Pb3ZnS3Se (P3m1)

Pb3ZnS3Se was modelled from Cd3ZnS3Se (P3m1; itself made from CdS by substitution) by replacing Cd by Pb.

Method
Our DFT code relaxed the cell in r2SCAN, with our DFT code's soft PAW datasets, plane waves to 500 eV, Gaussian smearing of 0.02 eV. That geometry also served for the hybrid HSE06 (VASP). A copy was also relaxed with PBEsol (our DFT code).

Computing times, on virtual CPUs of a shared AMD EPYC server
Method | k-points | One run
r2SCAN (our DFT code) | 7×7×2 | 56 s on 1 CPU
r2SCAN (GPAW) | 7×7×2 | not given
PBEsol (our DFT code) | 7×7×2 | 33 s on 1 CPU
mTASK (VASP) | 7×7×2 | not given
HSE06 (VASP) | 4×4×1 | not given
M06-SX (VASP) | 4×4×1 | not given
One run is the wall time to compute the 8-atom cell from scratch, at fixed geometry with those k-points, plus any analysis of its bands, orbitals and charges, which differs between methods.

The cell's proportions changed by 33% as it relaxed. A machine-learned potential finds that this structure, once disturbed, distorts and gains at least 70 meV per atom. Spin-orbit coupling is left out of the properties listed below, though the crystal holds Pb. The formation energy's elemental references include the S8 molecule.

Structure
Trigonal, P3m1 (No. 156), with a = 3.974 Å, c = 18.057 Å
S 1a (0, 0, 0.1684), 1b (1/3, 2/3, 0.8972), 1a (0, 0, 0.7293)
Zn 1b (1/3, 2/3, 0.7562)
Se 1b (1/3, 2/3, 0.4439)
Pb 1b (1/3, 2/3, 0.2486), 1a (0, 0, 0.9770), 1a (0, 0, 0.5335)

Zn has 4 S at 2.35 to 2.55 Å.

Stability
At 0 K, r2SCAN finds a vibration that is very soft or unstable.

Properties
Property | r2SCAN | HSE06 | PBEsol
Band gap (eV) | 1.22 | 1.56 | 0.78
Formation energy (eV/atom) | −0.572 | n/a | −0.411
Volume per atom (Å³) | 30.86 | n/a | 29.59
Harmonic-mean electron mass (m_e) | 0.540 | n/a | 0.476
Harmonic-mean hole mass (m_e) | 0.71 | n/a | 0.63
Long-wavelength refractive index | n/a | n/a | 2.83

In r2SCAN the gap is indirect; the valence edge is mainly S p and Se p. mTASK in the program VASP disagrees on the band gap, giving 2.25 eV. mBJ in the program VASP has no result, as it failed a test of convergence.